Relaxed structures: MnCu2Al

In MnCu2Al, every Cu atom was replaced by Fe, Pd or Au. Each began in the structure of MnCu2Al, and the atoms and the lattice relaxed within its symmetry.

MnCu2Al (Fm-3m), spin-polarized, relaxed in r2SCAN (GPAW):
{"group": "Fm-3m", "cell": {"a": 5.926}, "sites": [["Al", "4a", 0, 0, 0], ["Cu", "8c", 0.25, 0.25, 0.25], ["Mn", "4b", 0, 0, 0.5]]}

MnPd2Al (Fm-3m), spin-polarized, unstable to distortion according to a learned potential, relaxed in PBEsol (VASP):
{"group": "Fm-3m", "cell": {"a": 6.092}, "sites": [["Al", "4a", 0, 0, 0], ["Mn", "4b", 0, 0, 0.5], ["Pd", "8c", 0.25, 0.25, 0.25]]}

MnPd2Al (Fm-3m), spin-polarized, unstable to distortion according to a learned potential, relaxed in LDA (GPAW):
{"group": "Fm-3m", "cell": {"a": 6.033}, "sites": [["Al", "4a", 0, 0, 0], ["Mn", "4b", 0, 0, 0.5], ["Pd", "8c", 0.25, 0.25, 0.25]]}

MnAu2Al (Fm-3m), spin-polarized, relaxed in PBEsol (VASP):
{"group": "Fm-3m", "cell": {"a": 6.293}, "sites": [["Al", "4a", 0, 0, 0], ["Au", "8c", 0.25, 0.25, 0.25], ["Mn", "4b", 0, 0, 0.5]]}

MnAu2Al (Fm-3m), spin-polarized, relaxed in LDA (GPAW):
{"group": "Fm-3m", "cell": {"a": 6.244}, "sites": [["Al", "4a", 0, 0, 0], ["Au", "8c", 0.25, 0.25, 0.25], ["Mn", "4b", 0, 0, 0.5]]}

MnAu2Al (Fm-3m), spin-polarized, relaxed in r2SCAN (GPAW):
{"group": "Fm-3m", "cell": {"a": 6.383}, "sites": [["Al", "4a", 0, 0, 0], ["Au", "8c", 0.25, 0.25, 0.25], ["Mn", "4b", 0, 0, 0.5]]}

MnPd2Al (Fm-3m), held on the lattice of MnCu2Al, spin-polarized, relaxed in PBEsol (VASP):
{"group": "Fm-3m", "cell": {"a": 5.846}, "sites": [["Al", "4a", 0, 0, 0], ["Mn", "4b", 0, 0, 0.5], ["Pd", "8c", 0.25, 0.25, 0.25]]}

MnPd2Al (Fm-3m), held on the lattice of MnCu2Al, spin-polarized, relaxed in LDA (GPAW):
{"group": "Fm-3m", "cell": {"a": 5.766}, "sites": [["Al", "4a", 0, 0, 0], ["Mn", "4b", 0, 0, 0.5], ["Pd", "8c", 0.25, 0.25, 0.25]]}
